Mg5ZnSTe5 (P3m1)

Mg5ZnSTe5 was derived from Cd5ZnSTe5 (P3m1; itself made from CdTe by substitution) by replacing Cd by Mg.

How was it computed?
The geometry is from r2SCAN (our DFT code, 500 eV cutoff) under symmetry constraints. Single-point runs followed with the hybrid HSE06 (our DFT code). Values from PBEsol (GPAW) follow a separate relaxation.

Computing times, on virtual CPUs of a shared AMD EPYC server
Method | k-points | One run
r2SCAN (our DFT code) | 8×8×2 | 1.8 min on 1 CPU
r2SCAN (VASP) | 8×8×2 | not given
PBEsol (GPAW) | 8×8×2 | not given
r2SCAN+SOC (our DFT code) | 8×8×2 | 66 s on 4 CPUs
r2SCAN-L (VASP) | 8×8×2 | not given
r2SCANh (VASP) | 4×4×1 | not given
HSE06 (our DFT code) | 4×4×1 | 54 s on 2 CPUs
HSE06 (VASP) | 4×4×1 | not given
One run is the wall time to compute the 12-atom cell from scratch, at fixed geometry with those k-points, plus any analysis of its bands, orbitals and charges, which differs between methods. Semilocal runs correct the energies, forces and stresses of HSE06 (our DFT code) and HSE06 (VASP) for a coarse k-mesh, and a single run's time leaves them out.

Spin-orbit coupling is left out of the properties listed below, though the crystal holds Te. The formation energy's elemental references include the S8 molecule. The HSE06 k-mesh is coarse, which can put its gap about 0.1 eV off.

Where are the atoms?
data_Mg5ZnSTe5
_symmetry_space_group_name_H-M 'P3m1'
_symmetry_Int_Tables_number 156
_cell_length_a 4.434
_cell_length_b 4.434
_cell_length_c 21.786
_cell_angle_alpha 90
_cell_angle_beta 90
_cell_angle_gamma 120
loop_
_atom_site_label
_atom_site_fract_x
_atom_site_fract_y
_atom_site_fract_z
S1 0.6667 0.3333 0.6233
Zn1 0.3333 0.6667 0.3424
Mg1 0.3333 0.6667 0.9993
Mg2 0.6667 0.3333 0.1746
Mg3 0.6667 0.3333 0.5116
Mg4 0.3333 0.6667 0.6488
Mg5 0.6667 0.3333 0.8239
Te1 0.3333 0.6667 0.1279
Te2 0.6667 0.3333 0.3039
Te3 0.3333 0.6667 0.4646
Te4 0.3333 0.6667 0.7773
Te5 0.6667 0.3333 0.9525

What does the calculation predict?
Property | r2SCAN | HSE06 | PBEsol
Band gap (eV) | 2.06 | 2.43 | 1.45
Formation energy (eV/atom) | −1.039 | n/a | −0.816
Volume per atom (Å³) | 30.91 | n/a | 30.40
Harmonic-mean electron mass (m_e) | 0.204 | 0.203 | 0.166

In r2SCAN the gap is direct; the valence edge is mainly Te p.

What is known of its stability?
At 0 K, the machine-learned potential PET-OMat-S+D3(BJ) finds no imaginary vibration in a supercell of 48 atoms.